Relaxed structures: Sn2S3Se

Sheets with different numbers of (100) layers were taken from layered Sn2S3Se, stacked as in the bulk. Indices refer to the conventional cell of the ordered crystal (C2/m). On the hexagonal axes of the simpler crystal in which S and Se aren't told apart, (100) is of the type {0001}. Each sheet stands free in vacuum, and its atoms and in-plane lattice relaxed.

Sn2S3Se (C2/m), relaxed in r2SCAN+D3(BJ) (VASP):
{"group": "C2/m", "cell": {"a": 24.891, "b": 3.703, "c": 6.404, "beta": 104.56}, "sites": [["S", "4i", 0.0679, 0, 0.7389], ["S", "4i", 0.1881, 0, 0.5223], ["S", "4i", 0.1882, 0.5, 0.0238], ["Se", "4i", 0.061, 0.5, 0.2327], ["Sn", "4i", 0.1278, 0, 0.1293], ["Sn", "4i", 0.1281, 0.5, 0.6327]]}

Sn2S3Se (C2/m), relaxed in PBE+D3(BJ) (GPAW):
{"group": "C2/m", "cell": {"a": 24.238, "b": 3.709, "c": 6.413, "beta": 105.06}, "sites": [["S", "4i", 0.0655, 0, 0.7353], ["S", "4i", 0.1905, 0, 0.5242], ["S", "4i", 0.1905, 0.5, 0.0259], ["Se", "4i", 0.0582, 0.5, 0.2294], ["Sn", "4i", 0.1276, 0, 0.1287], ["Sn", "4i", 0.1281, 0.5, 0.632]]}

A sheet of Sn2S3Se (C2/m), 1 layer, relaxed in r2SCAN+D3(BJ) (VASP):
6
Lattice="6.3986 0 0 0 3.6993 0 0 0 16.1019" pbc="T T F"
Se 5.304 1.85 6.517
S 2.098 0 6.686
Sn 6.379 0 8.134
Sn 3.159 1.85 8.132
S 4.239 0 9.584
S 1.034 1.85 9.592

A sheet of Sn2S3Se (C2/m), 1 layer, relaxed in PBE+D3(BJ) (GPAW):
6
Lattice="6.3994 0 0 0 3.7004 0 0 0 16.1019" pbc="T T F"
Se 5.305 1.85 6.497
S 2.098 0 6.668
Sn 6.379 0 8.136
Sn 3.16 1.85 8.132
S 4.239 0 9.603
S 1.035 1.85 9.611

A sheet of Sn2S3Se (C2/m), 2 layers, relaxed in r2SCAN+D3(BJ) (VASP):
12
Lattice="6.4015 0 0 0 3.7011 0 0 0 21.9983" pbc="T T F"
Se 5.307 1.851 6.427
S 2.101 0 6.596
Sn 6.382 0 8.043
Sn 3.161 1.851 8.042
S 4.242 0 9.491
S 1.035 1.851 9.499
S 2.11 0 12.5
S 5.305 1.851 12.507
Sn 6.386 0 13.956
Sn 3.164 1.851 13.956
S 1.045 1.851 15.402
Se 4.24 0 15.571

A sheet of Sn2S3Se (C2/m), 2 layers, relaxed in PBE+D3(BJ) (GPAW):
12
Lattice="6.4061 0 0 0 3.7041 0 0 0 21.9983" pbc="T T F"
Se 5.312 1.852 6.488
S 2.101 0 6.659
Sn 6.386 0 8.125
Sn 3.164 1.852 8.121
S 4.244 0 9.588
S 1.037 1.852 9.595
S 2.111 0 12.403
S 5.31 1.852 12.411
Sn 6.389 0 13.878
Sn 3.167 1.852 13.873
S 1.046 1.852 15.34
Se 4.242 0 15.511
